Relaxed structures: Ga2AlPAs2

Films of Ga2AlPAs2 with (010) faces were cut to different thicknesses. Each has the bulk's composition, and bare surfaces. Indices refer to the conventional cell of the ordered crystal (Imm2). The in-plane lattice was held at the bulk's, and all atoms relaxed.

Ga2AlPAs2 (Imm2), relaxed in HSE06 (VASP):
{"group": "Imm2", "cell": {"a": 3.963, "b": 11.89, "c": 5.601}, "sites": [["Al", "2a", 0, 0, 0.0114], ["As", "4d", 0, 0.1657, 0.7507], ["Ga", "4d", 0, 0.3375, 0.9943], ["P", "2b", 0, 0.5, 0.7485]]}

The (010) surface of Ga2AlPAs2 (Imm2), 5.9 Å film, relaxed in HSE06 (VASP):
6
Lattice="5.6019 0 0 0 3.9632 0 0 0 16.9421" pbc="T T F"
As 4.192 1.982 6.269
Ga 5.422 0 6.903
P 1.601 0 8.471
Al 2.98 1.982 8.471
Ga 5.422 0 10.039
As 4.192 1.982 10.673

The (010) surface of Ga2AlPAs2 (Imm2), 5.9 Å film, relaxed in r2SCAN (VASP):
6
Lattice="5.5946 0 0 0 3.9593 0 0 0 16.9421" pbc="T T F"
As 4.189 1.98 6.269
Ga 5.413 0 6.904
P 1.598 0 8.471
Al 2.974 1.98 8.471
Ga 5.413 0 10.038
As 4.189 1.98 10.673

The (010) surface of Ga2AlPAs2 (Imm2), 11.9 Å film, relaxed in HSE06 (VASP):
12
Lattice="5.6019 0 0 0 3.9632 0 0 0 22.876" pbc="T T F"
As 4.145 1.982 6.264
Ga 5.312 0 7.005
Al 2.844 1.982 8.361
P 1.512 0 8.492
Ga 0.123 0 10.444
As 4.271 1.982 10.39
Ga 2.924 1.982 12.432
As 1.47 0 12.486
P 4.313 1.982 14.384
Al 0.043 0 14.515
Ga 2.511 1.982 15.871
As 1.344 0 16.611

The (010) surface of Ga2AlPAs2 (Imm2), 11.9 Å film, relaxed in r2SCAN (VASP):
12
Lattice="5.5946 0 0 0 3.9593 0 0 0 22.876" pbc="T T F"
As 4.142 1.98 6.268
Ga 5.306 0 7.004
Al 2.838 1.98 8.365
P 1.508 0 8.493
Ga 0.122 0 10.445
As 4.266 1.98 10.393
Ga 2.919 1.98 12.431
As 1.469 0 12.483
P 4.305 1.98 14.383
Al 0.041 0 14.511
Ga 2.509 1.98 15.872
As 1.345 0 16.608

The (010) surface of Ga2AlPAs2 (Imm2), 17.8 Å film, relaxed in HSE06 (VASP):
18
Lattice="5.6019 0 0 0 3.9632 0 0 0 28.8098" pbc="T T F"
As 4.114 1.982 6.259
Ga 5.287 0 6.987
Al 2.819 1.982 8.361
P 1.485 0 8.476
Ga 0.089 0 10.419
As 4.239 1.982 10.4
As 1.457 0 12.446
Ga 2.895 1.982 12.458
Al 5.588 0 14.405
P 4.261 1.982 14.405
As 1.457 0 16.364
Ga 2.895 1.982 16.352
Ga 0.089 0 18.391
As 4.239 1.982 18.41
P 1.485 0 20.334
Al 2.819 1.982 20.449
Ga 5.287 0 21.822
As 4.114 1.982 22.551

The (010) surface of Ga2AlPAs2 (Imm2), 17.8 Å film, relaxed in r2SCAN (VASP):
18
Lattice="5.5946 0 0 0 3.9593 0 0 0 28.8098" pbc="T T F"
As 4.11 1.98 6.266
Ga 5.279 0 6.992
Al 2.814 1.98 8.369
P 1.481 0 8.48
Ga 0.089 0 10.422
As 4.234 1.98 10.405
As 1.456 0 12.446
Ga 2.893 1.98 12.46
Al 5.58 0 14.405
P 4.255 1.98 14.405
Ga 2.893 1.98 16.349
As 1.456 0 16.363
Ga 0.089 0 18.388
As 4.234 1.98 18.404
P 1.481 0 20.33
Al 2.814 1.98 20.441
Ga 5.279 0 21.818
As 4.11 1.98 22.544
